Relaxed structures: MnFePd2Ni4

One point defect at a time was put into MnFePd2Ni4: Pd-on-Fe antisite; Ni vacancy (site 1 of 4); Fe-on-Ni antisite (site 4 of 4). The perfect cell has 32 atoms. Its lattice was held, and the atoms relaxed.

A neutral Pd-on-Fe antisite in MnFePd2Ni4 (Pmm2), 32-atom cell, spin-polarized, relaxed in r2SCAN:
{"group": "Fmm2", "cell": {"a": 7.345, "b": 14.586, "c": 14.648}, "sites": [["Fe", "4a", 0, 0, 0.2553], ["Fe", "8c", 0, 0.2497, 0.7557], ["Mn", "4a", 0, 0, 0.4955], ["Mn", "4a", 0, 0, 0.9941], ["Mn", "8c", 0, 0.25, 0.4953], ["Ni", "8b", 0.25, 0.25, 0.1209], ["Ni", "8b", 0.25, 0.25, 0.3792], ["Ni", "8c", 0, 0.1249, 0.3783], ["Ni", "8c", 0, 0.1273, 0.8786], ["Ni", "8d", 0.245, 0, 0.3781], ["Ni", "8d", 0.2498, 0, 0.1211], ["Ni", "16e", 0.2499, 0.1248, 0.4956], ["Pd", "4a", 0, 0, 0.7558], ["Pd", "8c", 0, 0.1246, 0.1207], ["Pd", "8c", 0, 0.1265, 0.6208], ["Pd", "16e", 0.2452, 0.128, 0.2548]]}

A neutral Pd-on-Fe antisite in MnFePd2Ni4 (Pmm2), 32-atom cell, spin-polarized, relaxed in PBEsol:
{"group": "Fmm2", "cell": {"a": 7.282, "b": 14.481, "c": 14.485}, "sites": [["Fe", "4a", 0, 0, 0.2551], ["Fe", "8c", 0, 0.2497, 0.7556], ["Mn", "4a", 0, 0, 0.4956], ["Mn", "4a", 0, 0, 0.9939], ["Mn", "8c", 0, 0.2498, 0.4955], ["Ni", "8b", 0.25, 0.25, 0.1207], ["Ni", "8b", 0.25, 0.25, 0.3795], ["Ni", "8c", 0, 0.1251, 0.379], ["Ni", "8c", 0, 0.128, 0.8793], ["Ni", "8d", 0.2439, 0, 0.379], ["Ni", "8d", 0.2492, 0, 0.1204], ["Ni", "16e", 0.25, 0.125, 0.4955], ["Pd", "4a", 0, 0, 0.7561], ["Pd", "8c", 0, 0.1246, 0.1202], ["Pd", "8c", 0, 0.1266, 0.6203], ["Pd", "16e", 0.2451, 0.1278, 0.2546]]}

A neutral Ni vacancy (site 1 of 4) in MnFePd2Ni4 (Pmm2), 32-atom cell, spin-polarized, relaxed in r2SCAN:
{"group": "Fmm2", "cell": {"a": 7.345, "b": 14.586, "c": 14.648}, "sites": [["Fe", "8b", 0.25, 0.25, 0.004], ["Fe", "8d", 0.249, 0, 0.5088], ["Mn", "8b", 0.25, 0.25, 0.2469], ["Mn", "8d", 0.2382, 0, 0.2394], ["Ni", "4a", 0, 0, 0.3694], ["Ni", "4a", 0, 0, 0.628], ["Ni", "4a", 0, 0, 0.871], ["Ni", "8c", 0, 0.1243, 0.7458], ["Ni", "8c", 0, 0.1278, 0.2452], ["Ni", "8c", 0, 0.2486, 0.1271], ["Ni", "8c", 0, 0.2492, 0.874], ["Ni", "16e", 0.2465, 0.129, 0.6275], ["Pd", "8c", 0, 0.12, 0.0084], ["Pd", "8c", 0, 0.1247, 0.5038], ["Pd", "16e", 0.2488, 0.1234, 0.8718]]}

A neutral Ni vacancy (site 1 of 4) in MnFePd2Ni4 (Pmm2), 32-atom cell, spin-polarized, relaxed in PBEsol:
{"group": "Fmm2", "cell": {"a": 7.282, "b": 14.481, "c": 14.485}, "sites": [["Fe", "8b", 0.25, 0.25, 0.0039], ["Fe", "8d", 0.2496, 0, 0.5088], ["Mn", "8b", 0.25, 0.25, 0.2469], ["Mn", "8d", 0.238, 0, 0.2396], ["Ni", "4a", 0, 0, 0.37], ["Ni", "4a", 0, 0, 0.6286], ["Ni", "4a", 0, 0, 0.871], ["Ni", "8c", 0, 0.1245, 0.7456], ["Ni", "8c", 0, 0.1271, 0.2447], ["Ni", "8c", 0, 0.2486, 0.1276], ["Ni", "8c", 0, 0.2493, 0.8736], ["Ni", "16e", 0.2464, 0.1282, 0.6279], ["Pd", "8c", 0, 0.1203, 0.0083], ["Pd", "8c", 0, 0.1248, 0.5039], ["Pd", "16e", 0.249, 0.1234, 0.8712]]}

A neutral Fe-on-Ni antisite (site 4 of 4) in MnFePd2Ni4 (Pmm2), 32-atom cell, spin-polarized, relaxed in r2SCAN:
{"group": "Fmm2", "cell": {"a": 7.345, "b": 14.586, "c": 14.648}, "sites": [["Fe", "4a", 0, 0, 0.8746], ["Fe", "8b", 0.25, 0.25, 0.0059], ["Fe", "8d", 0.2474, 0, 0.507], ["Mn", "8b", 0.25, 0.25, 0.2448], ["Mn", "8d", 0.2453, 0, 0.2434], ["Ni", "4a", 0, 0, 0.1263], ["Ni", "4a", 0, 0, 0.3725], ["Ni", "4a", 0, 0, 0.6286], ["Ni", "8c", 0, 0.1247, 0.7456], ["Ni", "8c", 0, 0.1257, 0.2454], ["Ni", "8c", 0, 0.2484, 0.8716], ["Ni", "8c", 0, 0.2497, 0.6276], ["Ni", "16e", 0.2497, 0.1254, 0.6274], ["Pd", "8c", 0, 0.1254, 0.0053], ["Pd", "8c", 0, 0.1255, 0.5046], ["Pd", "16e", 0.2485, 0.1251, 0.3716]]}

A neutral Fe-on-Ni antisite (site 4 of 4) in MnFePd2Ni4 (Pmm2), 32-atom cell, spin-polarized, relaxed in PBEsol:
{"group": "Fmm2", "cell": {"a": 7.282, "b": 14.481, "c": 14.485}, "sites": [["Fe", "4a", 0, 0, 0.8735], ["Fe", "8b", 0.25, 0.25, 0.0055], ["Fe", "8d", 0.2484, 0, 0.5064], ["Mn", "8b", 0.25, 0.25, 0.2453], ["Mn", "8d", 0.2461, 0, 0.2434], ["Ni", "4a", 0, 0, 0.1272], ["Ni", "4a", 0, 0, 0.372], ["Ni", "4a", 0, 0, 0.6287], ["Ni", "8c", 0, 0.1237, 0.7455], ["Ni", "8c", 0, 0.1255, 0.2454], ["Ni", "8c", 0, 0.2489, 0.8717], ["Ni", "8c", 0, 0.2498, 0.6281], ["Ni", "16e", 0.2497, 0.1256, 0.6279], ["Pd", "8c", 0, 0.1249, 0.0051], ["Pd", "8c", 0, 0.1254, 0.5045], ["Pd", "16e", 0.2487, 0.1246, 0.3713]]}
